Relaxed structures: Ag6Cr2O8BrCl

In Ag6Cr2O8BrCl, every Ag atom was replaced by Na, Cu or Au. Each began in the structure of Ag6Cr2O8BrCl, and the atoms and the lattice relaxed within its symmetry.

Na6Cr2O8BrCl (P4mm), held on the lattice of Ag6Cr2O8BrCl, relaxed in LDA (Quantum ESPRESSO):
{"group": "P4mm", "cell": {"a": 7.169, "c": 5.207}, "sites": [["Br", "1a", 0, 0, 0.3427], ["Cl", "1b", 0.5, 0.5, 0.6444], ["Cr", "2c", 0, 0.5, 0.0018], ["Na", "1a", 0, 0, 0.8557], ["Na", "1b", 0.5, 0.5, 0.1254], ["Na", "4d", 0.2543, 0.2543, 0.5052], ["O", "4e", 0, 0.3169, 0.8124], ["O", "4f", 0.1841, 0.5, 0.1895]]}
